Relaxed structures: VSe2

One point defect at a time was put into a sheet of VSe2: V vacancy; Se vacancy; V-on-Se antisite. The perfect cell has 36 atoms. Its lattice was held, and the atoms relaxed.

A sheet of VSe2, spin-polarized, relaxed in PBEsol:
36
Lattice="0.0164 11.3346 0 -9.8242 -5.6531 0 0 0 16.2038" pbc="T T F"
Se -9.818 -1.876 6.508
Se -6.546 -1.88 6.508
Se -1.633 0.946 6.508
Se -8.178 0.956 6.508
Se -4.905 0.951 6.508
Se -9.809 3.792 6.508
Se -6.537 3.787 6.508
Se -3.265 3.782 6.508
Se -8.169 6.623 6.508
Se -4.897 6.618 6.508
Se -1.625 6.614 6.508
Se -3.257 9.45 6.508
V -8.183 -2.822 8.1
V -9.815 0.014 8.1
V -6.543 0.009 8.1
V -3.271 0.004 8.1
V -8.175 2.845 8.1
V -4.903 2.84 8.1
V -1.631 2.835 8.1
V -9.807 5.681 8.1
V -6.535 5.676 8.1
V -3.263 5.671 8.1
V -4.895 8.507 8.1
V -1.623 8.503 8.1
Se -9.818 -1.876 9.692
Se -6.546 -1.88 9.692
Se -1.633 0.946 9.692
Se -8.178 0.956 9.692
Se -4.905 0.951 9.692
Se -9.809 3.792 9.692
Se -6.537 3.787 9.692
Se -3.265 3.782 9.692
Se -8.169 6.623 9.692
Se -4.897 6.618 9.692
Se -1.625 6.614 9.692
Se -3.257 9.45 9.692

A neutral V vacancy in a sheet of VSe2, 36-atom cell, spin-polarized, relaxed in PBEsol:
35
Lattice="0.0164 11.3346 0 -9.8242 -5.6531 0 0 0 16.2038" pbc="T T F"
Se -6.504 -1.865 6.459
Se -4.954 0.923 6.491
Se -8.143 0.984 6.459
Se -9.802 3.748 6.459
Se -6.579 3.803 6.459
Se -8.121 6.595 6.491
Se -4.932 6.646 6.459
Se -1.625 6.669 6.491
Se -3.264 9.406 6.459
Se -1.633 0.966 6.932
Se -3.249 3.773 6.932
Se -0.01 3.768 6.932
V -7.917 -2.898 8.1
V -3.469 -0.188 8.1
V -6.59 -0.018 8.1
V -9.746 0.281 8.1
V -8.175 2.845 8.1
V -5.169 2.766 8.1
V -9.609 5.488 8.1
V -6.488 5.649 8.1
V -3.33 5.939 8.1
V -4.895 8.507 8.1
V -1.622 8.556 8.1
Se -1.633 0.966 9.269
Se -3.249 3.773 9.269
Se -0.01 3.768 9.269
Se -6.504 -1.865 9.741
Se -4.954 0.923 9.709
Se -8.143 0.984 9.741
Se -9.802 3.748 9.741
Se -6.579 3.803 9.741
Se -8.121 6.595 9.709
Se -4.932 6.646 9.741
Se -1.625 6.669 9.709
Se -3.264 9.406 9.741

A neutral Se vacancy in a sheet of VSe2, 36-atom cell, spin-polarized, relaxed in PBEsol:
35
Lattice="0.0164 11.3346 0 -9.8242 -5.6531 0 0 0 16.2038" pbc="T T F"
Se -9.811 -1.864 6.499
Se -6.552 -1.869 6.499
Se -1.64 0.935 6.499
Se -8.177 1.009 6.529
Se -4.905 0.951 6.544
Se -6.525 3.787 6.499
Se -3.219 3.755 6.529
Se -4.891 6.607 6.499
Se -1.625 6.614 6.544
Se -3.304 9.423 6.529
Se 0.002 9.445 6.499
V -9.774 0.04 8.112
V -6.584 0.035 8.112
V -3.273 -0.045 8.112
V -1.564 2.797 8.128
V -8.175 2.922 8.128
V -4.859 2.862 8.112
V -3.26 5.623 8.112
V -4.961 8.469 8.128
V -1.666 8.525 8.112
V -8.182 -2.434 8.165
V -6.198 5.481 8.165
V -0.32 11.14 8.165
Se -8.169 6.623 8.769
Se -8.177 1.001 9.705
Se -4.905 0.951 9.681
Se -3.226 3.76 9.705
Se -1.625 6.614 9.681
Se -3.296 9.427 9.705
Se -6.523 -1.831 9.776
Se -1.687 0.941 9.776
Se -6.506 3.743 9.776
Se -0.016 3.827 9.776
Se -4.844 6.613 9.776
Se -0.017 9.401 9.776

A neutral V-on-Se antisite in a sheet of VSe2, 36-atom cell, spin-polarized, relaxed in PBEsol:
36
Lattice="0.0164 11.3346 0 -9.8242 -5.6531 0 0 0 16.2038" pbc="T T F"
Se -9.77 -1.977 6.503
Se -6.593 -1.981 6.503
Se -8.177 0.987 6.466
Se -4.905 0.951 6.461
Se -1.522 0.955 6.503
Se -3.239 3.767 6.466
Se -9.746 3.883 6.503
Se -6.601 3.879 6.503
Se -5.008 6.628 6.503
Se -1.625 6.614 6.461
Se -3.284 9.434 6.466
V -8.169 6.623 6.889
V -9.794 0.007 8.039
V -6.564 0.002 8.039
V -3.254 -0.011 8.039
V -4.898 2.862 8.039
V -3.279 5.656 8.039
V -1.627 8.525 8.039
V -1.606 2.821 8.098
V -8.175 2.873 8.098
V -4.919 8.493 8.098
V -8.183 -2.599 8.281
V -6.342 5.564 8.281
V -0.176 11.223 8.281
Se -8.169 6.623 9.368
Se -8.178 0.933 9.64
Se -4.905 0.951 9.605
Se -3.285 3.794 9.64
Se -1.625 6.614 9.605
Se -3.238 9.461 9.64
Se -6.456 -1.801 9.752
Se -1.747 0.985 9.752
Se -6.514 3.669 9.752
Se -0.083 3.857 9.752
Se -4.784 6.656 9.752
Se -0.009 9.327 9.752
